Relaxed structures: InGa2N2As

One point defect at a time was put into InGa2N2As: Ga vacancy (next to 4 As); Ga vacancy (next to 4 N); As-on-In antisite (site 1 of 2). The perfect cell has 48 atoms. Its lattice was held, and the atoms relaxed.

InGa2N2As (P3m1), relaxed in r2SCAN:
{"group": "P3m1", "cell": {"a": 3.568, "c": 17.713}, "sites": [["As", "1a", 0, 0, 0.3088], ["As", "1c", "2/3", "1/3", 0.1126], ["Ga", "1a", 0, 0, 0.1727], ["Ga", "1a", 0, 0, 0.5105], ["Ga", "1c", "2/3", "1/3", 0.3701], ["Ga", "1c", "2/3", "1/3", 0.9733], ["In", "1a", 0, 0, 0.8199], ["In", "1c", "2/3", "1/3", 0.658], ["N", "1a", 0, 0, 0.6194], ["N", "1a", 0, 0, 0.9438], ["N", "1c", "2/3", "1/3", 0.4804], ["N", "1c", "2/3", "1/3", 0.7806]]}

InGa2N2As (P3m1), relaxed in r2SCAN+D4:
{"group": "P3m1", "cell": {"a": 3.553, "c": 17.662}, "sites": [["As", "1a", 0, 0, 0.3086], ["As", "1c", "2/3", "1/3", 0.1125], ["Ga", "1a", 0, 0, 0.1728], ["Ga", "1a", 0, 0, 0.5104], ["Ga", "1c", "2/3", "1/3", 0.3701], ["Ga", "1c", "2/3", "1/3", 0.9733], ["In", "1a", 0, 0, 0.82], ["In", "1c", "2/3", "1/3", 0.658], ["N", "1a", 0, 0, 0.6194], ["N", "1a", 0, 0, 0.9439], ["N", "1c", "2/3", "1/3", 0.4804], ["N", "1c", "2/3", "1/3", 0.7806]]}

A neutral Ga vacancy (next to 4 As) in InGa2N2As (P3m1), 48-atom cell, spin-polarized, relaxed in r2SCAN:
{"group": "P3m1", "cell": {"a": 7.136, "c": 17.713}, "sites": [["As", "1a", 0, 0, 0.2966], ["As", "1b", "1/3", "2/3", 0.1129], ["As", "3d", 0.2728, 0.1364, 0.1151], ["As", "3d", 0.503, 0.0061, 0.3058], ["Ga", "1a", 0, 0, 0.5122], ["Ga", "1b", "1/3", "2/3", 0.369], ["Ga", "1b", "1/3", "2/3", 0.9738], ["Ga", "3d", 0.3191, 0.1595, 0.3717], ["Ga", "3d", 0.3324, 0.1662, 0.9763], ["Ga", "3d", 0.5002, 0.0003, 0.5112], ["Ga", "3d", 0.5074, 0.0149, 0.1648], ["In", "1a", 0, 0, 0.8208], ["In", "1b", "1/3", "2/3", 0.6597], ["In", "3d", 0.3339, 0.1669, 0.6592], ["In", "3d", 0.5003, 0.0006, 0.8216], ["N", "1a", 0, 0, 0.6205], ["N", "1a", 0, 0, 0.9429], ["N", "1b", "1/3", "2/3", 0.4789], ["N", "1b", "1/3", "2/3", 0.7817], ["N", "3d", 0.0002, 0.5001, 0.945], ["N", "3d", 0.0006, 0.5003, 0.6196], ["N", "3d", 0.3332, 0.1666, 0.4811], ["N", "3d", 0.3341, 0.167, 0.781]]}

A neutral Ga vacancy (next to 4 As) in InGa2N2As (P3m1), 48-atom cell, spin-polarized, relaxed in PBEsol:
{"group": "P3m1", "cell": {"a": 7.109, "c": 17.736}, "sites": [["As", "1a", 0, 0, 0.2931], ["As", "1b", "1/3", "2/3", 0.1128], ["As", "3d", 0.2662, 0.1331, 0.1153], ["As", "3d", 0.5039, 0.0077, 0.3053], ["Ga", "1a", 0, 0, 0.5126], ["Ga", "1b", "1/3", "2/3", 0.3688], ["Ga", "1b", "1/3", "2/3", 0.9738], ["Ga", "3d", 0.0001, 0.5001, 0.511], ["Ga", "3d", 0.316, 0.158, 0.3717], ["Ga", "3d", 0.3322, 0.1661, 0.9764], ["Ga", "3d", 0.509, 0.018, 0.1648], ["In", "1a", 0, 0, 0.821], ["In", "1b", "1/3", "2/3", 0.6601], ["In", "3d", 0.3341, 0.167, 0.6597], ["In", "3d", 0.5003, 0.0006, 0.822], ["N", "1a", 0, 0, 0.6209], ["N", "1a", 0, 0, 0.9428], ["N", "1b", "1/3", "2/3", 0.4788], ["N", "1b", "1/3", "2/3", 0.7818], ["N", "3d", 0.0006, 0.5003, 0.6196], ["N", "3d", 0.3323, 0.1661, 0.4811], ["N", "3d", 0.3342, 0.1671, 0.7812], ["N", "3d", 0.5, 0.0001, 0.9452]]}

A neutral Ga vacancy (next to 4 As) in InGa2N2As (P3m1), 48-atom cell, spin-polarized, relaxed in r2SCAN+D4:
{"group": "P3m1", "cell": {"a": 7.107, "c": 17.662}, "sites": [["As", "1a", 0, 0, 0.2955], ["As", "1b", "1/3", "2/3", 0.113], ["As", "3d", 0.2717, 0.1359, 0.1153], ["As", "3d", 0.5031, 0.0063, 0.3055], ["Ga", "1a", 0, 0, 0.5121], ["Ga", "1b", "1/3", "2/3", 0.3688], ["Ga", "1b", "1/3", "2/3", 0.9741], ["Ga", "3d", 0.3184, 0.1592, 0.3714], ["Ga", "3d", 0.3325, 0.1662, 0.9766], ["Ga", "3d", 0.5001, 0.0003, 0.511], ["Ga", "3d", 0.5077, 0.0154, 0.165], ["In", "1a", 0, 0, 0.8209], ["In", "1b", "1/3", "2/3", 0.6597], ["In", "3d", 0.3339, 0.167, 0.6593], ["In", "3d", 0.5003, 0.0006, 0.8219], ["N", "1a", 0, 0, 0.6204], ["N", "1a", 0, 0, 0.9432], ["N", "1b", "1/3", "2/3", 0.4788], ["N", "1b", "1/3", "2/3", 0.7818], ["N", "3d", 0.0001, 0.5, 0.9454], ["N", "3d", 0.0007, 0.5003, 0.6194], ["N", "3d", 0.333, 0.1665, 0.481], ["N", "3d", 0.3341, 0.167, 0.7811]]}

A neutral Ga vacancy (next to 4 N) in InGa2N2As (P3m1), 48-atom cell, spin-polarized, relaxed in r2SCAN:
{"group": "P3m1", "cell": {"a": 7.136, "c": 17.713}, "sites": [["As", "1a", 0, 0, 0.3134], ["As", "1b", "1/3", "2/3", 0.1092], ["As", "3d", 0.0001, 0.5, 0.3069], ["As", "3d", 0.3288, 0.1644, 0.1084], ["Ga", "1a", 0, 0, 0.1762], ["Ga", "1b", "1/3", "2/3", 0.3748], ["Ga", "1b", "1/3", "2/3", 0.9673], ["Ga", "3d", 0.3272, 0.1636, 0.963], ["Ga", "3d", 0.3382, 0.1691, 0.3774], ["Ga", "3d", 0.5011, 0.0022, 0.172], ["Ga", "3d", 0.5059, 0.0119, 0.5128], ["In", "1a", 0, 0, 0.7997], ["In", "1b", "1/3", "2/3", 0.6572], ["In", "3d", 0.0005, 0.5002, 0.8176], ["In", "3d", 0.3348, 0.1674, 0.6574], ["N", "1a", 0, 0, 0.662], ["N", "1a", 0, 0, 0.9369], ["N", "1b", "1/3", "2/3", 0.4814], ["N", "1b", "1/3", "2/3", 0.7806], ["N", "3d", 0.0009, 0.5005, 0.6208], ["N", "3d", 0.0027, 0.5014, 0.9432], ["N", "3d", 0.3445, 0.1723, 0.7838], ["N", "3d", 0.3789, 0.1895, 0.4799]]}

A neutral Ga vacancy (next to 4 N) in InGa2N2As (P3m1), 48-atom cell, spin-polarized, relaxed in PBEsol (doubtful):
{"group": "P3m1", "cell": {"a": 7.109, "c": 17.736}, "sites": [["As", "1a", 0, 0, 0.313], ["As", "1b", "1/3", "2/3", 0.1081], ["As", "3d", 0.3284, 0.1642, 0.1065], ["As", "3d", 0.5003, 0.0007, 0.3076], ["Ga", "1a", 0, 0, 0.176], ["Ga", "1b", "1/3", "2/3", 0.3757], ["Ga", "1b", "1/3", "2/3", 0.966], ["Ga", "3d", 0.3273, 0.1637, 0.961], ["Ga", "3d", 0.3376, 0.1688, 0.3796], ["Ga", "3d", 0.5018, 0.0035, 0.1727], ["Ga", "3d", 0.5062, 0.0124, 0.5128], ["In", "1a", 0, 0, 0.7989], ["In", "1b", "1/3", "2/3", 0.6573], ["In", "3d", 0.0007, 0.5003, 0.8171], ["In", "3d", 0.3352, 0.1676, 0.6572], ["N", "1a", 0, 0, 0.6639], ["N", "1a", 0, 0, 0.9359], ["N", "1b", "1/3", "2/3", 0.4823], ["N", "1b", "1/3", "2/3", 0.7805], ["N", "3d", 0.0011, 0.5006, 0.6211], ["N", "3d", 0.0029, 0.5014, 0.9425], ["N", "3d", 0.3446, 0.1723, 0.7837], ["N", "3d", 0.3737, 0.1869, 0.4817]]}

A neutral Ga vacancy (next to 4 N) in InGa2N2As (P3m1), 48-atom cell, spin-polarized, relaxed in r2SCAN+D4:
{"group": "P3m1", "cell": {"a": 7.107, "c": 17.662}, "sites": [["As", "1a", 0, 0, 0.3129], ["As", "1b", "1/3", "2/3", 0.109], ["As", "3d", 0.3289, 0.1645, 0.108], ["As", "3d", 0.5003, 0.0005, 0.3068], ["Ga", "1a", 0, 0, 0.1761], ["Ga", "1b", "1/3", "2/3", 0.3746], ["Ga", "1b", "1/3", "2/3", 0.9674], ["Ga", "3d", 0.3273, 0.1637, 0.963], ["Ga", "3d", 0.3374, 0.1687, 0.3777], ["Ga", "3d", 0.5012, 0.0024, 0.172], ["Ga", "3d", 0.5055, 0.011, 0.5127], ["In", "1a", 0, 0, 0.7998], ["In", "1b", "1/3", "2/3", 0.6575], ["In", "3d", 0.0005, 0.5002, 0.8178], ["In", "3d", 0.3349, 0.1675, 0.6571], ["N", "1a", 0, 0, 0.6618], ["N", "1a", 0, 0, 0.937], ["N", "1b", "1/3", "2/3", 0.4814], ["N", "1b", "1/3", "2/3", 0.7809], ["N", "3d", 0.0013, 0.5006, 0.6208], ["N", "3d", 0.0026, 0.5013, 0.9434], ["N", "3d", 0.3445, 0.1723, 0.7838], ["N", "3d", 0.3773, 0.1886, 0.4802]]}

A neutral As-on-In antisite (site 1 of 2) in InGa2N2As (P3m1), 48-atom cell, spin-polarized, relaxed in r2SCAN:
{"group": "P3m1", "cell": {"a": 7.136, "c": 17.713}, "sites": [["As", "1a", 0, 0, 0.1124], ["As", "1a", 0, 0, 0.6582], ["As", "1c", "2/3", "1/3", 0.309], ["As", "3d", 0.0002, 0.5001, 0.1125], ["As", "3d", 0.1668, 0.3335, 0.3091], ["Ga", "1a", 0, 0, 0.3704], ["Ga", "1a", 0, 0, 0.9727], ["Ga", "1c", "2/3", "1/3", 0.1726], ["Ga", "1c", "2/3", "1/3", 0.5107], ["Ga", "3d", 0.1663, 0.3326, 0.5114], ["Ga", "3d", 0.1666, 0.3332, 0.1728], ["Ga", "3d", 0.5001, 0.0001, 0.3707], ["Ga", "3d", 0.5003, 0.0005, 0.9729], ["In", "1c", "2/3", "1/3", 0.8202], ["In", "3d", 0.1667, 0.3334, 0.8189], ["In", "3d", 0.5004, 0.0007, 0.6583], ["N", "1a", 0, 0, 0.4806], ["N", "1a", 0, 0, 0.7727], ["N", "1c", "2/3", "1/3", 0.6198], ["N", "1c", "2/3", "1/3", 0.9438], ["N", "3d", 0.166, 0.3321, 0.6211], ["N", "3d", 0.1661, 0.3321, 0.9427], ["N", "3d", 0.5001, 0.0003, 0.7808], ["N", "3d", 0.5002, 0.0004, 0.4811]]}

A neutral As-on-In antisite (site 1 of 2) in InGa2N2As (P3m1), 48-atom cell, spin-polarized, relaxed in PBEsol:
{"group": "P3m1", "cell": {"a": 7.109, "c": 17.736}, "sites": [["As", "1a", 0, 0, 0.1108], ["As", "1a", 0, 0, 0.6577], ["As", "1c", "2/3", "1/3", 0.3092], ["As", "3d", 0.0005, 0.5002, 0.1108], ["As", "3d", 0.1667, 0.3334, 0.3095], ["Ga", "1a", 0, 0, 0.3726], ["Ga", "1a", 0, 0, 0.9701], ["Ga", "1c", "2/3", "1/3", 0.1725], ["Ga", "1c", "2/3", "1/3", 0.5115], ["Ga", "3d", 0.1666, 0.3331, 0.173], ["Ga", "3d", 0.1666, 0.3332, 0.5122], ["Ga", "3d", 0.5001, 0.0001, 0.3726], ["Ga", "3d", 0.5002, 0.0003, 0.9702], ["In", "1c", "2/3", "1/3", 0.8198], ["In", "3d", 0.1663, 0.3326, 0.8184], ["In", "3d", 0.5004, 0.0007, 0.6591], ["N", "1a", 0, 0, 0.4819], ["N", "1a", 0, 0, 0.7724], ["N", "1c", "2/3", "1/3", 0.6203], ["N", "1c", "2/3", "1/3", 0.9432], ["N", "3d", 0.1656, 0.3313, 0.6217], ["N", "3d", 0.1661, 0.3322, 0.9421], ["N", "3d", 0.5001, 0.0001, 0.4822], ["N", "3d", 0.5001, 0.0002, 0.7808]]}

A neutral As-on-In antisite (site 1 of 2) in InGa2N2As (P3m1), 48-atom cell, spin-polarized, relaxed in r2SCAN+D4:
{"group": "P3m1", "cell": {"a": 7.107, "c": 17.662}, "sites": [["As", "1a", 0, 0, 0.3088], ["As", "1b", "1/3", "2/3", 0.1123], ["As", "1b", "1/3", "2/3", 0.6581], ["As", "3d", 0.3337, 0.1668, 0.1123], ["As", "3d", 0.5001, 0.0003, 0.309], ["Ga", "1a", 0, 0, 0.1726], ["Ga", "1a", 0, 0, 0.5106], ["Ga", "1b", "1/3", "2/3", 0.3704], ["Ga", "1b", "1/3", "2/3", 0.9728], ["Ga", "3d", 0.0001, 0.5001, 0.173], ["Ga", "3d", 0.0007, 0.5004, 0.5112], ["Ga", "3d", 0.3329, 0.1665, 0.9729], ["Ga", "3d", 0.3331, 0.1666, 0.3707], ["In", "1a", 0, 0, 0.8203], ["In", "3d", 0.0002, 0.5001, 0.8191], ["In", "3d", 0.3327, 0.1663, 0.6583], ["N", "1a", 0, 0, 0.6197], ["N", "1a", 0, 0, 0.944], ["N", "1b", "1/3", "2/3", 0.4806], ["N", "1b", "1/3", "2/3", 0.7729], ["N", "3d", 0.0011, 0.5005, 0.943], ["N", "3d", 0.0018, 0.5009, 0.621], ["N", "3d", 0.333, 0.1665, 0.4812], ["N", "3d", 0.3331, 0.1666, 0.7808]]}
